Computed properties of Fe2Pd5Pt (I4/mmm)

This crystal was derived from FePd3 (Pm-3m) by replacing 16.7% of the Pd by Pt in an ordered pattern.

We optimised the atoms and lattice with plane-wave PBEsol in VASP, keeping the symmetry. For comparison we relaxed it with r2SCAN (our DFT code).

Computing times, on virtual CPUs of a shared AMD EPYC server
Method | k-points | One run
PBEsol (VASP) | 10×10×10 | not given
r2SCAN (our DFT code) | 10×10×10 | 1.7 min on 1 CPU
PBEsol+DMFT (w2dynamics) | 8×8×8 | not given
One run is the wall time to compute the 8-atom cell from scratch, at fixed geometry with those k-points, plus any analysis of its bands, orbitals and charges, which differs between methods. DMFT's k-points and times are for primitive cells, which can have fewer atoms, and one run covers its bands and all the iterations of its loop.

The anisotropy is the energy with the spins across an axis, as a mean over such directions, less that with them along it. Here that axis is the crystal's main axis of symmetry. It is the spin-orbit part alone, with no dipolar or shape energy, for a perfectly ordered crystal at 0 K, from the magnetic force theorem on a finer k-mesh than the one listed (in the first method, 16×16×16). In tests on 17 metals, PBEsol gave the measured sign for 16, but came within a factor of two for only 10. Bulk Fe2Pd5Pt was computed with parallel spins. At its relaxed geometry under PBEsol, the lower of two antiparallel starts ends within 15 meV per magnetic atom, so the true order is left open. The k-mesh alone can make changes of about 3% in the density of states, so its trend here is hardly resolved.

The crystal is tetragonal (I4/mmm). Its primitive cell in POSCAR format:
Fe2Pd5Pt
1.0
3.8436 0 3.8222
0 3.8222 3.8222
0 -3.8222 3.8222
Fe Pt Pd
2 1 5
Direct
0 0 0
0 0.5 0.5
0 0.5 0
0 0 0.5
0.5 0 0
0.5 0.5 0.5
0.5 0 0.5
0.5 0.5 0

At 0 K, PBEsol in our DFT code finds no imaginary vibration at the zone centre. Its PBEsol energy of mixing from FePd3 and FePt3 in the Pm-3m structure is −7 meV/atom.

Property | Method and value
Formation energy (eV/atom) | PBEsol gives −0.103, r2SCAN gives −0.193
Spin moment per atom (μB) | PBEsol gives 1.08, r2SCAN gives 1.12
Volume per atom (Å³) | PBEsol gives 14.04, r2SCAN gives 14.43
Magnetocrystalline anisotropy (positive for an easy axis), in meV/atom | PBEsol gives 0.101, r2SCAN gives 0.190

It has no band gap in PBEsol, and the states at the Fermi level are mainly Pd d and Fe d. Dynamical mean-field theory (PBEsol+DMFT in w2dynamics; U = 6.6 eV and J = 0.82 eV on Fe d; U = 5.1 eV and J = 0.7 eV on Pd d) describes the paramagnet at 600 K. Such results depend on U and J. The paramagnet is a metal whose carriers scatter strongly off the large moments of Fe, so no mass enhancement is given. It has unscreened d moments of up to 2.9 μB.